Relaxed structures from a DFT study of C on Ge's site in GeO2 (P42/mnm)

They can include metastable forms and reference structures, such as a clean host or a free molecule. Learned potentials proposed many of the starting structures, and made any amorphous part.

A periodic cell (CGe31O64, charge +2), relaxed in DD-RSH-CAM:
96
Lattice="0 8.8233 -5.7402 8.8233 0 -5.7402 -8.8233 0 -5.7402" pbc="T T T"
O 1.323 5.827 -14.403
O -1.301 7.535 -14.402
O 2.982 7.489 -14.401
O 0.861 3.614 -12.921
O -0.85 5.296 -12.915
Ge -2.193 6.636 -12.903
Ge 2.182 6.629 -12.92
O 5.177 7.947 -12.919
O -3.548 7.981 -12.906
O 0.825 7.995 -12.912
C 0.101 0.671 -11.508
O 1.21 1.519 -11.492
O 3.027 3.033 -11.473
Ge -4.359 4.378 -11.482
Ge 4.371 4.389 -11.46
Ge 0.004 4.455 -11.466
O 5.66 5.65 -11.471
O -3.043 5.769 -11.462
O 1.337 5.786 -11.472
O 7.267 7.371 -11.478
O -1.348 7.487 -11.454
O 3.022 7.463 -11.473
Ge 4.394 8.796 -11.466
O -1.362 3.089 -11.449
O -5.725 7.417 -11.439
Ge 0.01 8.813 -11.413
O -0.577 0.757 -10.305
Ge -6.438 6.426 -10.051
Ge 6.568 6.592 -10.088
Ge -2.271 2.276 -10.042
Ge 2.204 2.252 -10.002
O 5.231 3.513 -10.005
O -3.553 3.558 -10.022
O 0.857 3.584 -10.022
O -5.187 5.193 -10.026
O 3.522 5.225 -10.015
O -0.845 5.283 -10.014
Ge -2.192 6.636 -10.012
Ge 2.203 6.608 -10.023
O -3.565 7.982 -10.016
O 0.851 7.967 -9.979
O 5.206 7.954 -10.026
Ge 4.395 0.01 -8.594
O -2.998 1.309 -8.631
O 1.319 1.293 -8.635
O -1.33 3.001 -8.622
O 3.037 3.038 -8.574
O 7.482 3.025 -8.561
O -5.758 3.053 -8.618
Ge -4.383 4.392 -8.56
Ge 0.007 4.415 -8.583
Ge 4.427 4.409 -8.615
Ge 8.805 4.415 -8.612
O -3.049 5.761 -8.587
O 1.363 5.761 -8.569
O 5.787 5.789 -8.603
O 3.066 7.44 -8.582
Ge -0.012 8.82 -8.553
Ge 4.393 8.807 -8.602
Ge -0.095 0.091 -8.505
O 5.814 1.319 -8.545
O -1.352 7.504 -8.538
O -5.285 0.844 -7.152
O 3.534 0.853 -7.162
Ge -2.229 2.212 -7.152
Ge -6.612 2.256 -7.21
O -3.589 3.508 -7.168
O 0.851 3.526 -7.155
O 5.275 3.557 -7.171
O -5.307 5.237 -7.19
O -0.854 5.219 -7.16
O 3.601 5.228 -7.159
Ge 2.295 6.528 -7.153
O -0.878 0.884 -7.116
Ge 2.204 2.197 -7.139
Ge 6.594 2.25 -7.131
Ge -2.258 6.585 -7.122
O 0.994 7.959 -7.142
O 0.609 8.221 -5.827
Ge -4.4 0.009 -5.722
O -3.064 1.347 -5.712
O 1.344 1.341 -5.716
O 5.787 1.357 -5.717
O -1.376 3.041 -5.711
O 3.072 3.052 -5.723
Ge -0.024 4.385 -5.722
O 1.394 5.745 -5.705
O -5.298 0.859 -4.302
O 3.546 0.852 -4.29
Ge -2.211 2.195 -4.269
Ge 2.202 2.196 -4.299
O 0.853 3.549 -4.29
O -0.87 5.231 -4.293
O -0.848 0.849 -4.243
O 1.336 1.352 -2.836
O -0.657 0.894 -1.17

A periodic cell (CGe31O64), relaxed in DD-RSH-CAM:
96
Lattice="0 8.8233 -5.7402 8.8233 0 -5.7402 -8.8233 0 -5.7402" pbc="T T T"
O 0.923 7.914 -15.673
O -1.357 7.5 -14.374
Ge 0.133 8.675 -14.343
Ge 4.396 8.793 -14.329
O 0.827 3.524 -12.902
O -0.845 5.282 -12.927
Ge -2.211 6.638 -12.931
Ge 2.236 6.572 -12.909
O 0.886 7.924 -12.864
O -3.565 7.983 -12.929
O 5.255 7.979 -12.905
C -0.113 1.067 -11.481
O 1.156 1.325 -11.481
O -1.445 3.178 -11.481
Ge -4.474 4.487 -11.482
Ge -0.008 4.454 -11.482
O 1.375 5.722 -11.482
O -3.066 5.789 -11.482
O 3.082 7.422 -11.482
O -5.757 7.458 -11.482
O -1.362 7.477 -11.482
Ge -4.436 8.799 -11.482
Ge 0.001 8.812 -11.483
Ge 4.406 8.803 -11.482
O -0.712 0.998 -10.36
Ge -2.314 2.314 -10.062
O 0.827 3.524 -10.062
O 3.553 5.197 -10.068
Ge 2.237 6.571 -10.055
Ge 6.64 6.614 -10.094
O 0.887 7.924 -10.101
O 5.254 7.979 -10.058
Ge 2.223 2.221 -9.982
O 5.248 3.497 -10.028
O -3.606 3.606 -10.046
O -5.278 5.288 -10.032
O -0.845 5.282 -10.036
Ge -2.211 6.638 -10.032
Ge -6.669 6.652 -10.037
O -3.565 7.983 -10.035
O -3.026 1.329 -8.654
O 3.104 7.42 -8.651
O 1.346 1.349 -8.608
O 5.798 1.328 -8.569
O -1.36 3.033 -8.643
O 7.465 3.032 -8.58
O -5.769 3.061 -8.634
O 3.054 3.061 -8.59
Ge -8.811 4.404 -8.61
Ge -4.417 4.444 -8.6
Ge 0.012 4.404 -8.614
Ge 4.407 4.444 -8.623
O -7.439 5.702 -8.577
O 1.385 5.702 -8.646
O -3.049 5.777 -8.591
O 5.774 5.777 -8.632
O -5.719 7.419 -8.573
O -1.357 7.5 -8.59
Ge 0.134 8.673 -8.623
Ge 4.396 8.793 -8.634
O 0.923 7.914 -7.291
O -5.294 0.842 -7.182
O -0.81 0.81 -7.225
O 3.547 0.851 -7.169
Ge -6.601 2.221 -7.242
Ge -2.179 2.158 -7.188
Ge 2.196 2.205 -7.161
Ge 6.511 2.313 -7.161
O -3.576 3.497 -7.195
O 0.845 3.532 -7.178
O 5.218 3.606 -7.177
O -5.271 5.197 -7.155
O -0.849 5.219 -7.191
O 3.546 5.288 -7.192
Ge 2.154 6.652 -7.187
Ge -2.184 6.614 -7.129
O -3.041 1.312 -5.742
O 1.35 1.344 -5.742
O 5.724 1.416 -5.741
O -5.83 2.961 -5.742
O -1.344 3.01 -5.742
O 3.047 3.07 -5.742
Ge -4.362 4.363 -5.741
Ge 0.012 4.42 -5.742
O -3.1 5.674 -5.742
O 1.366 5.738 -5.742
O -1.423 7.38 -5.742
O -5.293 0.842 -4.301
O -0.809 0.809 -4.259
O 3.546 0.851 -4.314
Ge -2.179 2.158 -4.294
Ge 2.196 2.205 -4.322
O 0.845 3.532 -4.305
O -0.849 5.218 -4.293
O 1.345 1.348 -2.875
O -0.713 1 -1.12

A periodic cell (CGe31O64, charge -1, net moment 1 μB), relaxed in DD-RSH-CAM:
96
Lattice="0 8.8233 -5.7402 8.8233 0 -5.7402 -8.8233 0 -5.7402" pbc="T T T"
C -0.363 8.46 -16.57
O 0.642 7.947 -15.767
O 3.012 7.494 -14.385
O -1.375 7.449 -14.27
O 0.851 3.591 -12.93
O -0.862 5.258 -12.896
Ge -2.214 6.609 -12.877
Ge 2.21 6.618 -12.925
O -3.566 7.962 -12.896
O 0.855 7.971 -12.868
O 5.284 7.977 -12.914
O -1.356 3.035 -11.47
Ge 0.001 4.393 -11.484
O -3.066 5.758 -11.467
O 1.368 5.766 -11.493
O -5.789 7.467 -11.47
O -1.36 7.464 -11.453
O 3.07 7.473 -11.496
O 7.541 7.541 -11.262
Ge -2.261 2.232 -10.077
Ge 2.21 2.21 -10.097
O -3.574 3.563 -10.058
O 0.853 3.573 -10.051
O 5.291 3.595 -10.057
O -5.261 5.249 -10.058
O 3.595 5.291 -10.058
Ge -6.591 6.562 -10.077
Ge 2.201 6.631 -10.055
O -0.877 0.642 -10.027
O -0.859 5.255 -10.048
Ge -2.207 6.616 -10.037
Ge 6.593 6.593 -9.968
O -3.569 7.965 -10.047
O 0.858 7.975 -10.033
O 5.266 7.97 -10.034
O 5.71 1.394 -8.65
O 1.394 5.71 -8.65
O 1.345 1.345 -8.607
O -3.042 1.351 -8.626
O -1.329 3.012 -8.645
O 3.045 3.045 -8.631
O -5.754 3.07 -8.603
O 7.444 3.105 -8.641
Ge -4.42 4.404 -8.613
Ge 0.025 4.422 -8.627
Ge 4.399 4.399 -8.612
Ge 8.806 4.406 -8.608
O -7.473 5.782 -8.626
O -3.072 5.752 -8.625
O 5.752 5.752 -8.58
O -1.376 7.448 -8.602
O 3.105 7.444 -8.641
Ge 4.406 8.806 -8.608
Ge 0.011 0.011 -8.496
O 0.89 7.89 -7.292
O 3.561 0.841 -7.182
O -5.233 0.851 -7.19
Ge 6.678 2.146 -7.211
Ge -2.205 2.211 -7.185
Ge 2.2 2.2 -7.184
O 5.261 3.546 -7.182
O -3.522 3.591 -7.192
O 0.841 3.561 -7.182
O -5.232 5.301 -7.192
O -0.846 5.284 -7.174
O 3.546 5.261 -7.183
Ge -2.211 6.612 -7.215
Ge 2.146 6.678 -7.211
O -0.852 0.856 -7.127
Ge -6.623 2.201 -7.143
O -3.057 1.368 -5.753
O -5.693 3.13 -5.758
O -1.35 3.071 -5.756
Ge 4.403 4.403 -5.777
Ge -4.431 0.001 -5.744
Ge 0.002 0.002 -5.665
Ge 4.415 0.002 -5.738
O 5.755 1.349 -5.741
O -7.379 1.445 -5.741
O 1.36 1.361 -5.735
O 3.053 3.053 -5.747
Ge -4.402 4.421 -5.743
Ge 0.001 4.415 -5.738
O -3 5.824 -5.749
O 1.349 5.755 -5.741
O -5.25 0.854 -4.311
O -0.848 0.858 -4.293
O 3.569 0.855 -4.307
Ge -2.192 2.201 -4.315
Ge 2.207 2.207 -4.294
O 0.855 3.57 -4.307
O -0.854 5.266 -4.294
Ge -4.402 0.025 -2.887
O 1.382 1.382 -2.867
Ge 0.023 0.023 -2.732
O -0.933 0.89 -1.552

A periodic cell (CGe31O64, charge +1, net moment 1 μB), relaxed in DD-RSH-CAM:
96
Lattice="0 8.8233 -5.7402 8.8233 0 -5.7402 -8.8233 0 -5.7402" pbc="T T T"
O 0.891 7.893 -15.682
O -1.371 7.488 -14.37
Ge 0.139 8.676 -14.338
O 0.829 3.523 -12.902
O -0.841 5.288 -12.925
Ge -2.209 6.638 -12.914
Ge 2.24 6.575 -12.908
O 0.888 7.921 -12.863
O -3.563 7.982 -12.926
O 5.301 7.965 -12.886
C -0.103 1.08 -11.483
O 1.168 1.325 -11.482
O -1.448 3.185 -11.482
Ge 0 4.453 -11.482
O 1.386 5.722 -11.482
O -3.065 5.787 -11.482
O 3.094 7.426 -11.482
O -5.763 7.463 -11.482
O -1.36 7.48 -11.482
O 7.424 7.462 -11.482
Ge -4.436 8.804 -11.482
Ge 0.005 8.81 -11.482
Ge 4.402 8.807 -11.482
O -0.705 1.011 -10.361
Ge -2.31 2.32 -10.063
O 0.829 3.522 -10.062
O -3.619 3.595 -10.051
O 3.572 5.209 -10.072
Ge -2.209 6.638 -10.05
Ge 2.239 6.575 -10.056
O 0.888 7.921 -10.1
O 5.3 7.965 -10.077
Ge 2.223 2.219 -9.987
O 5.255 3.511 -10.033
O -5.286 5.283 -10.034
O -0.84 5.287 -10.039
Ge 6.591 6.555 -10.014
Ge -6.665 6.651 -10.037
O -3.563 7.982 -10.038
O -3.018 1.328 -8.656
O 3.108 7.428 -8.652
O 1.355 1.341 -8.608
O 7.461 3.05 -8.585
O -5.775 3.058 -8.634
O -1.363 3.05 -8.638
O 3.048 3.058 -8.589
Ge -8.808 4.413 -8.602
Ge -4.439 4.422 -8.608
Ge 0.015 4.413 -8.622
Ge 4.384 4.422 -8.616
O -7.431 5.702 -8.576
O 1.392 5.701 -8.647
O -3.067 5.753 -8.625
O 5.756 5.753 -8.599
O -5.715 7.428 -8.572
O -1.371 7.487 -8.594
Ge 0.138 8.676 -8.625
Ge -4.414 8.797 -8.596
Ge 4.41 8.797 -8.627
O 0.891 7.893 -7.281
O -5.287 0.847 -7.182
O -0.805 0.809 -7.228
O 3.566 0.841 -7.173
Ge -6.6 2.219 -7.237
Ge -2.174 2.159 -7.189
Ge 2.194 2.199 -7.161
Ge 6.513 2.321 -7.161
O -3.568 3.511 -7.19
O 0.832 3.539 -7.185
O 5.204 3.595 -7.172
O -5.251 5.209 -7.152
O -0.851 5.264 -7.173
O 3.537 5.283 -7.189
Ge -2.232 6.555 -7.21
Ge 2.158 6.651 -7.186
O -3.032 1.316 -5.742
O 1.353 1.34 -5.742
O 5.737 1.404 -5.742
O -5.823 2.97 -5.742
O -1.34 3.021 -5.742
O 3.035 3.064 -5.742
Ge -4.37 4.355 -5.742
Ge 0.02 4.404 -5.742
Ge 4.344 4.483 -5.742
O -3.055 5.715 -5.742
O 1.357 5.739 -5.742
O -5.287 0.847 -4.302
O -0.806 0.809 -4.255
O 3.566 0.841 -4.311
Ge -2.174 2.159 -4.294
Ge 2.194 2.199 -4.322
O 0.832 3.539 -4.298
O -0.852 5.264 -4.311
O 1.355 1.341 -2.876
O -3.018 1.328 -2.828
O -0.705 1.01 -1.124

A periodic cell (CGe31O64, charge -2), relaxed in DD-RSH-CAM:
96
Lattice="0 8.8233 -5.7402 8.8233 0 -5.7402 -8.8233 0 -5.7402" pbc="T T T"
C -0.297 8.526 -16.75
O 0.644 7.909 -15.729
O 1.346 5.771 -14.353
O 3.01 7.501 -14.374
Ge -0.008 8.816 -14.264
O -1.395 7.428 -14.249
O 0.851 3.591 -12.929
O -0.867 5.249 -12.888
Ge -2.224 6.6 -12.86
Ge 2.21 6.614 -12.923
O -3.575 7.956 -12.887
O 0.851 7.97 -12.864
O 5.277 7.98 -12.91
O -1.351 3.028 -11.471
Ge -0.004 4.385 -11.479
O -3.068 5.755 -11.451
O 1.366 5.761 -11.492
O -5.795 7.473 -11.471
O 3.071 7.472 -11.495
Ge -4.439 8.82 -11.479
O -1.364 7.46 -11.442
O 7.504 7.503 -11.266
Ge -2.19 2.154 -10.07
Ge 2.215 2.215 -10.095
O -3.559 3.551 -10.052
O 5.286 3.592 -10.055
O -5.273 5.265 -10.052
O 3.591 5.286 -10.055
Ge -6.67 6.634 -10.07
Ge 2.2 6.628 -10.056
O -0.914 0.644 -9.988
O 0.851 3.569 -10.049
O -0.857 5.253 -10.041
Ge -2.206 6.618 -10.016
Ge 6.599 6.599 -9.963
O -3.57 7.966 -10.041
O 0.862 7.974 -10.047
O 5.256 7.976 -10.029
O 5.689 1.404 -8.657
O 7.429 3.125 -8.65
O 1.405 5.689 -8.657
O 3.125 7.429 -8.65
O -3.053 1.347 -8.612
O 1.348 1.348 -8.609
O -1.322 3.01 -8.634
O -5.748 3.075 -8.603
O 3.05 3.05 -8.626
Ge -4.408 4.415 -8.626
Ge 0.021 4.419 -8.623
Ge 4.402 4.402 -8.611
Ge 8.808 4.404 -8.605
O 5.745 5.745 -8.573
O -3.059 5.764 -8.6
O -1.371 7.452 -8.594
Ge 4.403 8.808 -8.605
O 0.933 7.868 -7.371
O 3.56 0.844 -7.177
O -5.233 0.851 -7.189
Ge -2.209 2.21 -7.183
Ge 2.196 2.196 -7.188
Ge 6.66 2.163 -7.215
O 5.259 3.55 -7.172
O -3.52 3.587 -7.197
O 0.844 3.56 -7.177
O -5.236 5.303 -7.198
O -0.844 5.277 -7.17
O 3.55 5.259 -7.172
Ge -2.179 6.644 -7.165
Ge 2.164 6.66 -7.215
O -0.854 0.851 -7.124
Ge -6.61 2.214 -7.145
O -3.063 1.366 -5.752
O -5.68 3.143 -5.756
O -1.352 3.071 -5.755
Ge 0.001 0.001 -5.676
Ge 4.418 0.004 -5.734
O 5.757 1.347 -5.746
O 1.364 1.364 -5.738
O -7.357 1.467 -5.745
O 3.051 3.051 -5.747
Ge -4.388 4.435 -5.75
Ge 0.004 4.418 -5.734
Ge 4.401 4.401 -5.746
O -3.023 5.801 -5.744
O 1.346 5.757 -5.746
O -5.254 0.851 -4.309
O -0.849 0.862 -4.308
O 3.565 0.858 -4.308
Ge -2.196 2.2 -4.315
Ge 2.21 2.21 -4.293
O 0.858 3.565 -4.308
O -0.848 5.256 -4.289
Ge -4.404 0.021 -2.883
O 1.388 1.389 -2.87
Ge 0.031 0.031 -2.739
O -0.955 0.932 -1.63
